Relaxed structures: Rh3S4

One point defect at a time was put into Rh3S4: S vacancy (site 1 of 4); Rh-on-S antisite (site 2 of 4); Rh vacancy (site 2 of 4). The perfect cell has 42 atoms. Its lattice was held, and the atoms relaxed.

Rh3S4 (C2/m), relaxed in r2SCAN:
{"group": "C2/m", "cell": {"a": 10.415, "b": 10.811, "c": 6.264, "beta": 107.86}, "sites": [["Rh", "2a", 0, 0, 0], ["Rh", "4h", 0, 0.1604, 0.5], ["Rh", "4i", 0.1497, 0.5, 0.4467], ["Rh", "8j", 0.1372, 0.3539, 0.0499], ["S", "4i", 0.0843, 0.5, 0.7734], ["S", "4i", 0.1181, 0, 0.3889], ["S", "8j", 0.126, 0.1583, 0.8861], ["S", "8j", 0.1498, 0.2907, 0.3999]]}

Rh3S4 (C2/m), relaxed in PBEsol:
{"group": "C2/m", "cell": {"a": 10.308, "b": 10.719, "c": 6.221, "beta": 107.89}, "sites": [["Rh", "2a", 0, 0, 0], ["Rh", "4h", 0, 0.1611, 0.5], ["Rh", "4i", 0.1498, 0.5, 0.4471], ["Rh", "8j", 0.1379, 0.354, 0.0493], ["S", "4i", 0.0845, 0.5, 0.7727], ["S", "4i", 0.1176, 0, 0.3881], ["S", "8j", 0.1255, 0.1585, 0.8858], ["S", "8j", 0.1491, 0.2907, 0.3988]]}

A neutral S vacancy (site 1 of 4) in Rh3S4 (C2/m), 42-atom cell, relaxed in r2SCAN:
41
Lattice="-3.2832 -5.4057 -5.9638 -3.2832 5.4057 -5.9638 10.4148 0 0.0059" pbc="T T T"
Rh 3.755 0 -11.901
S -2.731 0 -10.58
Rh -0.69 0 -9.248
Rh 2.873 -1.669 -8.969
Rh 2.873 1.669 -8.969
Rh -3.928 0 -8.589
S 1.157 -3.124 -8.353
S -4.071 -2.26 -8.359
S -4.071 2.26 -8.359
S 1.157 3.124 -8.353
S 1.45 0 -8.294
S -1.981 0 -7.301
S 3.474 -1.693 -6.661
S 3.474 1.693 -6.661
S -1.769 -3.704 -6.613
S -1.769 3.704 -6.613
Rh 0.607 -3.809 -6.279
Rh 5.812 -1.591 -6.255
Rh 5.812 1.591 -6.255
Rh 0.607 3.809 -6.279
Rh 1.938 0 -5.967
Rh 3.258 -3.817 -5.665
Rh -1.951 -1.573 -5.664
Rh -1.951 1.573 -5.664
Rh 3.258 3.817 -5.665
S 5.595 -3.713 -5.267
S 0.402 -1.706 -5.283
S 0.402 1.706 -5.283
S 5.595 3.713 -5.267
S 5.845 0 -4.63
S 2.691 -3.145 -3.583
S 7.929 -2.317 -3.577
S 2.424 0 -3.641
S 7.929 2.317 -3.577
S 2.691 3.145 -3.583
Rh 7.825 0 -3.274
Rh 0.958 -1.727 -2.966
Rh 0.958 1.727 -2.966
Rh 4.549 0 -2.676
S -0.495 0 -2.292
S 6.521 0 -1.325

A neutral S vacancy (site 1 of 4) in Rh3S4 (C2/m), 42-atom cell, relaxed in PBEsol:
41
Lattice="-3.2449 -5.3597 -5.9198 -3.2449 5.3597 -5.9198 10.3084 0 -0.0026" pbc="T T T"
Rh 3.729 0 -11.803
S -2.702 0 -10.507
Rh -0.679 0 -9.182
Rh 2.858 -1.651 -8.918
Rh 2.858 1.651 -8.918
Rh -3.891 0 -8.54
S 1.162 -3.093 -8.294
S -4.019 -2.241 -8.294
S -4.019 2.241 -8.294
S 1.162 3.093 -8.294
S 1.439 0 -8.23
S -1.954 0 -7.255
S -1.75 -3.673 -6.559
S 3.44 -1.678 -6.623
S 3.44 1.678 -6.623
S -1.75 3.673 -6.559
Rh 0.596 -3.775 -6.234
Rh 5.75 -1.578 -6.216
Rh 5.75 1.578 -6.216
Rh 0.596 3.775 -6.234
Rh 1.921 0 -5.927
Rh 3.237 -3.782 -5.633
Rh -1.916 -1.557 -5.626
Rh -1.916 1.557 -5.626
Rh 3.237 3.782 -5.633
S 5.545 -3.675 -5.238
S 0.407 -1.693 -5.24
S 0.407 1.693 -5.24
S 5.545 3.675 -5.238
S 5.784 0 -4.602
S 2.661 -3.116 -3.567
S 7.844 -2.293 -3.565
S 2.4 0 -3.619
S 7.844 2.293 -3.565
S 2.661 3.116 -3.567
Rh 7.744 0 -3.251
Rh 0.951 -1.717 -2.941
Rh 0.951 1.717 -2.941
Rh 4.51 0 -2.664
S -0.486 0 -2.262
S 6.461 0 -1.321

A neutral Rh-on-S antisite (site 2 of 4) in Rh3S4 (C2/m), 42-atom cell, relaxed in r2SCAN:
42
Lattice="-3.2832 -5.4057 -5.9638 -3.2832 5.4057 -5.9638 10.4148 0 0.0059" pbc="T T T"
Rh -2.647 0 -10.552
S 4.334 0 -9.6
Rh -0.591 0 -9.164
Rh 2.894 -1.735 -8.947
Rh 2.894 1.735 -8.947
Rh -4.052 0 -8.546
S 1.149 -3.134 -8.399
S 1.149 3.134 -8.399
S -4.084 -2.265 -8.344
S -4.084 2.265 -8.344
S 1.497 0 -8.245
S -1.984 0 -7.349
S -1.746 -3.683 -6.645
S 3.468 -1.732 -6.628
S 3.468 1.732 -6.628
S -1.746 3.683 -6.645
Rh 0.61 -3.715 -6.315
Rh 0.61 3.715 -6.315
Rh 5.796 -1.607 -6.228
Rh 5.796 1.607 -6.228
Rh 1.953 0 -5.953
Rh 3.219 -3.845 -5.664
Rh -1.964 -1.562 -5.67
Rh -1.964 1.562 -5.67
Rh 3.219 3.845 -5.664
S 5.584 -3.724 -5.281
S 0.386 -1.664 -5.306
S 0.386 1.664 -5.306
S 5.584 3.724 -5.281
S 5.848 0 -4.627
S 2.693 -3.173 -3.584
S 7.925 -2.261 -3.575
S 2.406 0 -3.622
S 7.925 2.261 -3.575
S 2.693 3.173 -3.584
Rh 7.83 0 -3.284
Rh 0.963 -1.736 -2.983
Rh 0.963 1.736 -2.983
Rh 4.503 0 -2.641
S -0.482 0 -2.317
S 6.505 0 -1.355
Rh 10.402 0 0.001

A neutral Rh-on-S antisite (site 2 of 4) in Rh3S4 (C2/m), 42-atom cell, relaxed in PBEsol:
42
Lattice="-3.2449 -5.3597 -5.9198 -3.2449 5.3597 -5.9198 10.3084 0 -0.0026" pbc="T T T"
Rh -2.599 0 -10.481
S 4.297 0 -9.541
Rh -0.567 0 -9.084
Rh 2.871 -1.728 -8.888
Rh 2.871 1.728 -8.888
Rh -3.999 0 -8.48
S 1.146 -3.107 -8.345
S -4.029 -2.247 -8.276
S -4.029 2.247 -8.276
S 1.146 3.107 -8.345
S 1.498 0 -8.179
S -1.954 0 -7.291
S -1.729 -3.649 -6.6
S 3.433 -1.726 -6.584
S 3.433 1.726 -6.584
S -1.729 3.649 -6.6
Rh 0.594 -3.682 -6.283
Rh 0.594 3.682 -6.283
Rh 5.736 -1.594 -6.189
Rh 5.736 1.594 -6.189
Rh 1.943 0 -5.908
Rh 3.192 -3.823 -5.627
Rh -1.926 -1.55 -5.63
Rh -1.926 1.55 -5.63
Rh 3.192 3.823 -5.627
S 0.391 -1.65 -5.264
S 0.391 1.65 -5.264
S 5.529 -3.691 -5.25
S 5.529 3.691 -5.25
S 5.782 0 -4.594
S 2.662 -3.145 -3.565
S 7.842 -2.243 -3.564
S 2.378 0 -3.599
S 7.842 2.243 -3.564
S 2.662 3.145 -3.565
Rh 7.754 0 -3.267
Rh 0.954 -1.729 -2.962
Rh 0.954 1.729 -2.962
Rh 4.454 0 -2.624
S -0.472 0 -2.297
S 6.443 0 -1.361
Rh 10.296 0 -0.008

A neutral Rh vacancy (site 2 of 4) in Rh3S4 (C2/m), 42-atom cell, relaxed in r2SCAN:
{"group": "C2", "cell": {"a": 13.616, "b": 10.811, "c": 10.415, "beta": 118.87}, "sites": [["Rh", "2a", 0, 0.0893, 0], ["Rh", "2a", 0, 0.4102, 0], ["Rh", "2b", 0, 0.5898, 0.5], ["Rh", "4c", 0.0233, 0.7492, 0.1745], ["Rh", "4c", 0.0268, 0.2486, 0.6783], ["Rh", "4c", 0.2229, 0.3965, 0.8631], ["Rh", "4c", 0.2236, 0.895, 0.3632], ["Rh", "4c", 0.2239, 0.1047, 0.8648], ["Rh", "4c", 0.225, 0.5999, 0.3617], ["Rh", "4c", 0.2473, 0.7536, 0.7449], ["S", "4c", 0.0446, 0.9609, 0.2004], ["S", "4c", 0.0481, 0.4596, 0.6989], ["S", "4c", 0.0489, 0.5415, 0.1982], ["S", "4c", 0.0509, 0.0354, 0.6989], ["S", "4c", 0.0532, 0.7527, 0.671], ["S", "4c", 0.0553, 0.2493, 0.1739], ["S", "4c", 0.1367, 0.2486, 0.5525], ["S", "4c", 0.1383, 0.7511, 0.0531], ["S", "4c", 0.1927, 0.5924, 0.5671], ["S", "4c", 0.1935, 0.0921, 0.0687], ["S", "4c", 0.1939, 0.4102, 0.0677], ["S", "4c", 0.1982, 0.9087, 0.568]]}

A neutral Rh vacancy (site 2 of 4) in Rh3S4 (C2/m), 42-atom cell, relaxed in PBEsol:
{"group": "C2", "cell": {"a": 13.502, "b": 10.719, "c": 10.308, "beta": 118.71}, "sites": [["Rh", "2a", 0, 0.0883, 0], ["Rh", "2a", 0, 0.4102, 0], ["Rh", "2b", 0, 0.5889, 0.5], ["Rh", "4c", 0.0237, 0.7492, 0.1742], ["Rh", "4c", 0.0262, 0.2479, 0.6768], ["Rh", "4c", 0.2234, 0.3966, 0.8634], ["Rh", "4c", 0.2236, 0.8957, 0.3634], ["Rh", "4c", 0.2241, 0.1048, 0.8653], ["Rh", "4c", 0.2252, 0.6012, 0.3622], ["Rh", "4c", 0.2466, 0.7539, 0.7443], ["S", "4c", 0.0454, 0.9606, 0.2003], ["S", "4c", 0.0487, 0.4591, 0.6985], ["S", "4c", 0.0494, 0.541, 0.1979], ["S", "4c", 0.052, 0.034, 0.6972], ["S", "4c", 0.0522, 0.7538, 0.6696], ["S", "4c", 0.0561, 0.2487, 0.1745], ["S", "4c", 0.1369, 0.2494, 0.5525], ["S", "4c", 0.1381, 0.7509, 0.0525], ["S", "4c", 0.1925, 0.5923, 0.5671], ["S", "4c", 0.1935, 0.092, 0.0694], ["S", "4c", 0.1938, 0.4101, 0.0682], ["S", "4c", 0.1966, 0.9098, 0.5679]]}
